Relaxed structures: SnGe

The amount of In in SnGe was varied, by putting it in place of one Sn atom (site 1 of 5) in cells of 20 and 10 atoms. In each cell the atoms and the lattice relaxed.

SnGe (Imm2), relaxed in RPBE (VASP):
{"group": "Imm2", "cell": {"a": 4.436, "b": 4.45, "c": 31.595}, "sites": [["Ge", "2a", 0, 0, 0.4974], ["Ge", "2a", 0, 0, 0.6974], ["Ge", "2a", 0, 0, 0.9101], ["Ge", "2b", 0, 0.5, 0.0412], ["Ge", "2b", 0, 0.5, 0.4538], ["Sn", "2a", 0, 0, 0.0908], ["Sn", "2a", 0, 0, 0.3038], ["Sn", "2b", 0, 0.5, 0.2474], ["Sn", "2b", 0, 0.5, 0.6478], ["Sn", "2b", 0, 0.5, 0.8603]]}

In substituting for Sn (site 1 of 5) in SnGe (Imm2), 10% In, relaxed in r2SCAN (our DFT code):
20
Lattice="0 4.2697 4.3245 0 4.269 -4.325 -15.5873 -2.1348 -2.1623" pbc="T T T"
In -11.313 2.134 -4.325
Sn -9.461 4.229 -4.326
Ge -15.507 4.256 -4.324
Ge -14.159 0 -2.162
Ge -12.802 2.135 -2.167
Ge -6.13 2.137 -2.167
Ge -14.158 4.269 -2.163
Sn -7.7 4.269 -2.163
Ge -1.287 4.269 -2.163
Ge -12.802 6.404 -2.158
Ge -6.13 6.402 -2.158
Sn -2.808 0.002 -0.006
Sn -11.266 2.135 0
Sn -4.605 2.135 0
Ge -15.507 4.282 -0.001
Sn -9.461 4.31 0.001
Sn -2.808 4.267 0.005
Sn -4.597 6.404 0
Sn -7.696 4.27 2.162
Ge -1.265 4.27 2.162

In substituting for Sn (site 1 of 5) in SnGe (Imm2), 10% In, relaxed in PBE (our DFT code):
20
Lattice="0 4.3287 4.3867 0 4.3281 -4.3873 -15.8105 -2.1644 -2.1934" pbc="T T T"
In -11.481 2.164 -4.387
Ge -15.729 4.315 -4.387
Sn -9.596 4.282 -4.389
Ge -14.361 0 -2.194
Ge -12.984 2.164 -2.195
Ge -6.217 2.166 -2.196
Ge -14.362 4.328 -2.194
Sn -7.811 4.328 -2.194
Ge -1.307 4.328 -2.194
Ge -12.984 6.492 -2.193
Ge -6.217 6.49 -2.192
Sn -2.848 0.001 -0.006
Sn -11.421 2.164 0
Sn -4.668 2.164 0
Ge -15.729 4.342 -0.001
Sn -2.848 4.328 0.005
Sn -9.596 4.375 0.001
Sn -4.665 6.493 0
Sn -7.807 4.329 2.193
Ge -1.284 4.329 2.193

In substituting for Sn (site 1 of 5) in SnGe (Imm2), 20% In, relaxed in r2SCAN (our DFT code):
10
Lattice="0 -4.191 0.0003 0 0.0003 4.3276 -15.8378 2.0954 -2.1639" pbc="T T T"
In -11.518 -2.095 0
Sn -4.686 -2.095 0
Ge -15.757 0 0
Sn -9.574 0 0
Sn -2.827 0 0
Ge -13.033 -2.095 2.164
Ge -6.203 -2.095 2.164
Ge -14.404 0 2.164
Sn -7.808 0 2.164
Ge -1.299 0 2.164

In substituting for Sn (site 1 of 5) in SnGe (Imm2), 20% In, relaxed in PBE (our DFT code):
10
Lattice="0 -4.234 0.0003 0 0.0003 4.3997 -16.0905 2.1169 -2.2" pbc="T T T"
In -11.703 -2.117 0
Sn -4.774 -2.117 0
Ge -15.999 0 0
Sn -9.726 0 0
Sn -2.861 0 0
Ge -13.235 -2.117 2.2
Ge -6.307 -2.117 2.2
Ge -14.633 0 2.2
Sn -7.944 0 2.2
Ge -1.317 0 2.2

In substituting for Sn (site 1 of 5) in SnGe (Imm2), 20% In, relaxed in RPBE (VASP):
10
Lattice="0 -4.294 0.0003 0 0.0003 4.4516 -16.2684 2.1468 -2.226" pbc="T T T"
In -11.822 -2.147 0
Sn -4.822 -2.147 0
Ge -16.189 0 0
Sn -9.814 0 0
Sn -2.908 0 0
Ge -13.382 -2.147 2.226
Ge -6.372 -2.147 2.226
Ge -14.798 0 2.226
Sn -8.021 0 2.226
Ge -1.348 0 2.226
